Relaxed structures: ScOs2

In ScOs2, one Sc atom in 12 was replaced by Mg or Hf. All runs used one cell of 36 atoms, in which the atoms and the lattice relaxed.

Mg substituting for Sc in ScOs2 (P63/mmc), 1 in 12, relaxed in r2SCAN (VASP):
{"group": "P31m", "cell": {"a": 8.96, "c": 8.547}, "sites": [["Mg", "1a", 0, 0, 0.4339], ["Os", "3c", 0, 0.4943, 0.2497], ["Os", "3c", 0, 0.6655, 0.4995], ["Os", "3c", 0, 0.6655, 0.9993], ["Os", "3c", 0, 0.8403, 0.7499], ["Os", "6d", 0.1594, 0.3326, 0.2503], ["Os", "6d", 0.173, 0.666, 0.7499], ["Sc", "1a", 0, 0, 0.0732], ["Sc", "2b", "1/3", "2/3", 0.0679], ["Sc", "2b", "1/3", "2/3", 0.4326], ["Sc", "3c", 0, 0.3292, 0.5658], ["Sc", "3c", 0, 0.3322, 0.9326]]}

Mg substituting for Sc in ScOs2 (P63/mmc), 1 in 12, relaxed in PBEsol (VASP):
{"group": "P31m", "cell": {"a": 8.929, "c": 8.474}, "sites": [["Mg", "1a", 0, 0, 0.4341], ["Os", "3c", 0, 0.4944, 0.2497], ["Os", "3c", 0, 0.6654, 0.4996], ["Os", "3c", 0, 0.6658, 0.9993], ["Os", "3c", 0, 0.8401, 0.7501], ["Os", "6d", 0.1598, 0.333, 0.2501], ["Os", "6d", 0.1729, 0.6661, 0.75], ["Sc", "1a", 0, 0, 0.0728], ["Sc", "2b", "1/3", "2/3", 0.0676], ["Sc", "2b", "1/3", "2/3", 0.4328], ["Sc", "3c", 0, 0.3296, 0.5656], ["Sc", "3c", 0, 0.3325, 0.9329]]}

Hf substituting for Sc in ScOs2 (P63/mmc), 1 in 12, relaxed in r2SCAN (VASP):
{"group": "P31m", "cell": {"a": 8.958, "c": 8.57}, "sites": [["Hf", "1a", 0, 0, 0.4315], ["Os", "3c", 0, 0.493, 0.2506], ["Os", "3c", 0, 0.6668, 0.0002], ["Os", "3c", 0, 0.6698, 0.5002], ["Os", "3c", 0, 0.8395, 0.7493], ["Os", "6d", 0.1605, 0.3328, 0.2501], ["Os", "6d", 0.1729, 0.6667, 0.75], ["Sc", "1a", 0, 0, 0.0632], ["Sc", "2b", "1/3", "2/3", 0.0673], ["Sc", "2b", "1/3", "2/3", 0.4331], ["Sc", "3c", 0, 0.3335, 0.9329], ["Sc", "3c", 0, 0.3354, 0.568]]}

Hf substituting for Sc in ScOs2 (P63/mmc), 1 in 12, relaxed in PBEsol (VASP):
{"group": "P31m", "cell": {"a": 8.926, "c": 8.495}, "sites": [["Hf", "1a", 0, 0, 0.432], ["Os", "3c", 0, 0.1606, 0.7494], ["Os", "3c", 0, 0.3308, 0.5002], ["Os", "3c", 0, 0.3333, 0.0002], ["Os", "3c", 0, 0.5068, 0.2506], ["Os", "6d", 0.1606, 0.8277, 0.2501], ["Os", "6d", 0.1728, 0.5061, 0.75], ["Sc", "1a", 0, 0, 0.0628], ["Sc", "2b", "1/3", "2/3", 0.0669], ["Sc", "2b", "1/3", "2/3", 0.4334], ["Sc", "3c", 0, 0.6645, 0.5677], ["Sc", "3c", 0, 0.6665, 0.9332]]}
